Monoclinic Bi6S2Te7 from first principles

This crystal was derived from Sb6S2Te7 (C2/m; itself made from Sb2Te3 by substitution) by replacing Sb by Bi.

Structure relaxed by r2SCAN+D3(BJ) in the program VASP. Also run on that structure: the hybrid HSE06+D3(BJ) (VASP). Relaxed separately: rev-vdW-DF2 (VASP).

Computing times, on virtual CPUs of a shared Intel Xeon server
Method | k-points | One run
r2SCAN+D3(BJ) (VASP) | 6×6×6 | not given
r2SCAN+D3(BJ) (GPAW) | 6×6×6 | 50 min on 8 CPUs
rev-vdW-DF2 (VASP) | 6×6×6 | not given
HSE06+D3(BJ) (VASP) | 3×3×3 | not given
One run is the wall time to compute the 15-atom cell from scratch, at fixed geometry with those k-points, plus any analysis of its bands, orbitals and charges, which differs between methods.

Spin-orbit coupling is left out of the properties listed below, though the crystal holds Bi and Te. The formation energy's elemental references include the S8 molecule.

{"space_group": "C2/m (No. 12)", "abc_angstrom": [20.875, 4.314, 14.263], "angles": [90, 129.11, 90], "sites": [["S", "4i", 0.0338, 0, 0.24], ["Bi", "4i", 0.5278, 0, 0.3574], ["Bi", "4i", 0.2007, 0, 0.6999], ["Bi", "4i", 0.8716, 0, 0.0386], ["Te", "4i", 0.2844, 0, 0.4353], ["Te", "4i", 0.3299, 0, 0.1629], ["Te", "2c", 0, 0, 0.5], ["Te", "4i", 0.6126, 0, 0.0977]]}

At 0 K, the machine-learned potential MACE-MPA-0+D3(BJ) finds no imaginary vibration in a supercell of 60 atoms.

Band gap (eV): r2SCAN+D3(BJ) gives 0.60, HSE06+D3(BJ) gives 0.79, rev-vdW-DF2 gives 0.26
Formation energy (eV/atom): r2SCAN+D3(BJ) gives −0.286, rev-vdW-DF2 gives −0.254
Volume per atom (Å³): r2SCAN+D3(BJ) gives 33.22, rev-vdW-DF2 gives 33.08
Harmonic-mean electron mass (m_e): r2SCAN+D3(BJ) gives 0.181

In r2SCAN+D3(BJ) the gap is direct; the valence edge is mainly Te p; the conduction edge is mainly Bi p.